Orthorhombic Sr2RuPdZn from first principles

This crystal was derived from Ca2IrPdZn (Imm2) by replacing Ir by Ru, then replacing Ca by Sr.

We optimised the atoms and lattice with plane-wave r2SCAN in VASP, keeping the symmetry. For comparison we relaxed it with PBEsol (VASP), the machine-learned potential MACE-MPA-0 and SOGGA11 (VASP).

Computing times, on virtual CPUs of a shared Intel Xeon server
Method | k-points | One run
r2SCAN (VASP) | 11×11×11 | not given
r2SCAN (GPAW) | 11×11×11 | 6.1 min on 8 CPUs
PBEsol (VASP) | 11×11×11 | not given
SOGGA11 (VASP) | 11×11×11 | not given
MACE-MPA-0 | n/a | under 1 s on 1 CPU
One run is the wall time to compute the 5-atom cell from scratch, at fixed geometry with those k-points, plus any analysis of its bands, orbitals and charges, which differs between methods.

SOGGA11 is a GGA of the Minnesota family, which keeps the gradient expansion to second order and was otherwise fitted to molecules. The density of states is a broadened average over interpolated bands, and can be 20% or more from the value at the Fermi level itself.

Formation energy (eV/atom): r2SCAN gives −0.197, PBEsol gives −0.141, MACE-MPA-0 gives −0.215, SOGGA11 gives −0.098
Volume per atom (Å³): r2SCAN gives 23.21, PBEsol gives 22.44, MACE-MPA-0 gives 23.86, SOGGA11 gives 25.16
Bulk modulus (GPa): MACE-MPA-0 gives 53
Density of states at E_F (states/eV per atom): r2SCAN gives 0.57, PBEsol gives 0.61, SOGGA11 gives 0.79

It has no band gap in r2SCAN, and the states at the Fermi level are mainly Ru d.

At 0 K, MACE-MPA-0 finds no imaginary vibration in a supercell of 40 atoms.

The crystal is orthorhombic (Imm2). Its primitive cell in POSCAR format:
Sr2RuPdZn
1.0
-2.1603 4.6797 2.8693
2.1603 -4.6797 2.8693
2.1603 4.6797 -2.8693
Sr Zn Pd Ru
2 1 1 1
Direct
0.6939 0.9943 0.6996
0.2947 0.9943 0.3004
0.9798 0.4798 0.5
0.2622 0.2622 0
0.7534 0.7534 0